Relaxed structures: TaTi5Fe2

In TaTi5Fe2, every Fe atom was replaced by Co or Pt. Each began in the structure of TaTi5Fe2, and the atoms and the lattice relaxed within its symmetry.

TaTi5Fe2 (P-4m2), relaxed in PBEsol:
{"group": "P-4m2", "cell": {"a": 4.805, "c": 5.038}, "sites": [["Fe", "2g", 0, 0.5, 0.2445], ["Ta", "1b", 0.5, 0.5, 0], ["Ti", "1c", 0.5, 0.5, 0.5], ["Ti", "4j", 0, 0.2496, 0.7493]]}

TaTi5Co2 (P-4m2), relaxed in r2SCAN:
{"group": "P-4m2", "cell": {"a": 4.894, "c": 4.965}, "sites": [["Co", "2g", 0, 0.5, 0.2421], ["Ta", "1b", 0.5, 0.5, 0], ["Ti", "1c", 0.5, 0.5, 0.5], ["Ti", "4j", 0, 0.2501, 0.7488]]}

TaTi5Co2 (P-4m2), relaxed in HSE06:
{"group": "P-4m2", "cell": {"a": 4.975, "c": 4.799}, "sites": [["Co", "2g", 0, 0.5, 0.2361], ["Ta", "1b", 0.5, 0.5, 0], ["Ti", "1c", 0.5, 0.5, 0.5], ["Ti", "4j", 0, 0.25, 0.7511]]}

TaTi5Pt2 (P-4m2), relaxed in r2SCAN:
{"group": "P-4m2", "cell": {"a": 5.038, "c": 5.057}, "sites": [["Pt", "2g", 0, 0.5, 0.2474], ["Ta", "1b", 0.5, 0.5, 0], ["Ti", "1c", 0.5, 0.5, 0.5], ["Ti", "4j", 0, 0.251, 0.7467]]}

TaTi5Pt2 (P-4m2), relaxed in HSE06:
{"group": "P-4m2", "cell": {"a": 5.03, "c": 5.045}, "sites": [["Pt", "2g", 0, 0.5, 0.2461], ["Ta", "1b", 0.5, 0.5, 0], ["Ti", "1c", 0.5, 0.5, 0.5], ["Ti", "4j", 0, 0.2511, 0.7461]]}

TaTi5Pt2 (P-4m2), held on the lattice of TaTi5Fe2, relaxed in PBEsol:
{"group": "P-4m2", "cell": {"a": 4.805, "c": 5.038}, "sites": [["Pt", "2g", 0, 0.5, 0.2504], ["Ta", "1b", 0.5, 0.5, 0], ["Ti", "1c", 0.5, 0.5, 0.5], ["Ti", "4j", 0, 0.2515, 0.7467]]}

TaTi5Pt2 (P-4m2), held on the lattice of TaTi5Fe2, relaxed in r2SCAN:
{"group": "P-4m2", "cell": {"a": 4.838, "c": 5.094}, "sites": [["Pt", "2g", 0, 0.5, 0.2498], ["Ta", "1b", 0.5, 0.5, 0], ["Ti", "1c", 0.5, 0.5, 0.5], ["Ti", "4j", 0, 0.2519, 0.7465]]}

TaTi5Pt2 (P-4m2), held on the lattice of TaTi5Fe2, relaxed in HSE06:
{"group": "P-4m2", "cell": {"a": 4.742, "c": 5.282}, "sites": [["Pt", "2g", 0, 0.5, 0.2497], ["Ta", "1b", 0.5, 0.5, 0], ["Ti", "1c", 0.5, 0.5, 0.5], ["Ti", "4j", 0, 0.2529, 0.7447]]}
